Crystal record: Zn2SnGeW2O12 (P-3)

Zn2SnGeW2O12 was built from ZnSnWO6 (P-31c) by replacing 50% of the Sn by Ge in an ordered pattern.

How was it computed?
Structure relaxed by PBEsol in the program VASP. Also run on that structure: G0W0@r2SCAN (VASP). Relaxed separately: the machine-learned potential SevenNet-0.

Computing times, on virtual CPUs of a shared Intel Xeon server
Method | k-points | One run
PBEsol (VASP) | 5×5×3 | 3.9 min on 1 CPU
r2SCAN (VASP) | 5×5×3 | 3.8 min on 4 CPUs
mTASK (VASP) | 5×5×3 | 28 min on 2 CPUs
HSE06 (VASP) | 3×3×1 | 1.7 min on 12 CPUs
G0W0@r2SCAN (VASP) | 3×3×2 | 42 min on 16 CPUs
evGW0@r2SCAN (VASP) | 3×3×1 | 12 min on 16 CPUs
SevenNet-0 | n/a | under 1 s on 1 CPU
One run is the wall time to compute the 18-atom cell from scratch, at fixed geometry with those k-points, plus any analysis of its bands, orbitals and charges, which differs between methods.

The G0W0@r2SCAN gap is rough, as its basis and k-mesh aren't fully converged. Spin-orbit coupling is left out of the properties listed below, though the crystal holds W.

Where are the atoms?
{"space_group": "P-3 (No. 147)", "abc_angstrom": [5.006, 5.006, 8.848], "angles": [90, 90, 120], "sites": [["O", "6g", 0.0196, 0.3515, 0.6328], ["O", "6g", 0.3335, 0.0346, 0.1196], ["Zn", "2d", 0.3333, 0.6667, 0.2237], ["Ge", "1a", 0, 0, 0], ["Sn", "1b", 0, 0, 0.5], ["W", "2d", 0.6667, 0.3333, 0.246]]}

What is known of its stability?
At 0 K, PBEsol finds no imaginary vibration at the zone centre.

What does the calculation predict?
Band gap (eV): PBEsol gives 2.39, G0W0@r2SCAN gives 3.89
Formation energy (eV/atom): PBEsol gives −1.804
Volume per atom (Å³): PBEsol gives 10.67, SevenNet-0 gives 11.08
Mean static permittivity: PBEsol gives 28.9

In PBEsol the gap is indirect; the valence edge is mainly O p; the conduction edge is mainly W d and O p. The self-consistent evGW0@r2SCAN in the program VASP gives a band gap of 4.11 eV. The hybrid M08-SO in the program VASP has no result, as it failed a test of convergence.